Relaxed structures: AgInSe2

In AgInSe2, one In atom in 8 was replaced by V, As or Pt. All runs used one cell of 32 atoms, in which the atoms and the lattice relaxed.

V substituting for In in AgInSe2 (I-42d), 1 in 8, spin-polarized, relaxed in r2SCAN:
{"group": "I-4", "cell": {"a": 8.667, "c": 23.571}, "sites": [["Ag", "4e", 0, 0, 0.2517], ["Ag", "4f", 0, 0.5, 0.0026], ["Ag", "8g", 0.2398, 0.2524, 0.6276], ["In", "2a", 0, 0, 0], ["In", "2b", 0, 0, 0.5], ["In", "2c", 0, 0.5, 0.25], ["In", "8g", 0.2476, 0.2504, 0.874], ["Se", "8g", 0.0006, 0.7476, 0.1875], ["Se", "8g", 0.0018, 0.2443, 0.4354], ["Se", "8g", 0.0023, 0.2487, 0.9379], ["Se", "8g", 0.0086, 0.734, 0.6922], ["V", "2d", 0, 0.5, 0.75]]}

V substituting for In in AgInSe2 (I-42d), 1 in 8, spin-polarized, relaxed in PBEsol:
{"group": "I-4", "cell": {"a": 8.538, "c": 23.571}, "sites": [["Ag", "4e", 0, 0, 0.2516], ["Ag", "4f", 0, 0.5, 0.003], ["Ag", "8g", 0.24, 0.2534, 0.6276], ["In", "2a", 0, 0, 0], ["In", "2b", 0, 0, 0.5], ["In", "2c", 0, 0.5, 0.25], ["In", "8g", 0.2476, 0.2513, 0.8739], ["Se", "8g", 0.0009, 0.7471, 0.9381], ["Se", "8g", 0.0023, 0.7528, 0.4351], ["Se", "8g", 0.0026, 0.2489, 0.1876], ["Se", "8g", 0.0046, 0.7342, 0.6932], ["V", "2d", 0, 0.5, 0.75]]}

As substituting for In in AgInSe2 (I-42d), 1 in 8, relaxed in r2SCAN:
{"group": "I-4", "cell": {"a": 8.705, "c": 23.714}, "sites": [["Ag", "4e", 0, 0, 0.25], ["Ag", "4f", 0, 0.5, 0.0003], ["Ag", "8g", 0.2477, 0.7488, 0.874], ["As", "2d", 0, 0.5, 0.75], ["In", "2a", 0, 0, 0], ["In", "2b", 0, 0, 0.5], ["In", "2c", 0, 0.5, 0.25], ["In", "8g", 0.248, 0.2497, 0.3754], ["Se", "8g", 0.0008, 0.2465, 0.4375], ["Se", "8g", 0.0042, 0.747, 0.6878], ["Se", "8g", 0.0042, 0.7462, 0.1874], ["Se", "8g", 0.0045, 0.2468, 0.9375]]}

As substituting for In in AgInSe2 (I-42d), 1 in 8, relaxed in PBEsol:
{"group": "I-4", "cell": {"a": 8.582, "c": 23.705}, "sites": [["Ag", "4e", 0, 0, 0.2499], ["Ag", "4f", 0, 0.5, 0.0007], ["Ag", "8g", 0.2473, 0.7488, 0.8741], ["As", "2d", 0, 0.5, 0.75], ["In", "2a", 0, 0, 0], ["In", "2b", 0, 0, 0.5], ["In", "2c", 0, 0.5, 0.25], ["In", "8g", 0.2484, 0.2493, 0.3753], ["Se", "8g", 0.0007, 0.7497, 0.688], ["Se", "8g", 0.0009, 0.7496, 0.1874], ["Se", "8g", 0.0011, 0.2506, 0.9377], ["Se", "8g", 0.0026, 0.7505, 0.4373]]}

Pt substituting for In in AgInSe2 (I-42d), 1 in 8, relaxed in r2SCAN:
{"group": "I-4", "cell": {"a": 8.706, "c": 23.246}, "sites": [["Ag", "4e", 0, 0, 0.2511], ["Ag", "4f", 0, 0.5, 0.0024], ["Ag", "8g", 0.2371, 0.253, 0.6263], ["In", "2a", 0, 0, 0], ["In", "2b", 0, 0, 0.5], ["In", "2c", 0, 0.5, 0.25], ["In", "8g", 0.2437, 0.7504, 0.6285], ["Pt", "2d", 0, 0.5, 0.75], ["Se", "8g", 0.0001, 0.7466, 0.1866], ["Se", "8g", 0.0012, 0.7405, 0.6954], ["Se", "8g", 0.0016, 0.2443, 0.4353], ["Se", "8g", 0.0059, 0.2494, 0.9371]]}

Pt substituting for In in AgInSe2 (I-42d), 1 in 8, relaxed in PBEsol:
{"group": "I-4", "cell": {"a": 8.575, "c": 23.296}, "sites": [["Ag", "4e", 0, 0, 0.2521], ["Ag", "4f", 0, 0.5, 0.0021], ["Ag", "8g", 0.2413, 0.2524, 0.6263], ["In", "2a", 0, 0, 0], ["In", "2b", 0, 0, 0.5], ["In", "2c", 0, 0.5, 0.25], ["In", "8g", 0.2418, 0.7503, 0.6286], ["Pt", "2d", 0, 0.5, 0.75], ["Se", "8g", 0.0014, 0.2489, 0.1872], ["Se", "8g", 0.0016, 0.7519, 0.4354], ["Se", "8g", 0.0022, 0.2529, 0.937], ["Se", "8g", 0.0048, 0.2591, 0.695]]}
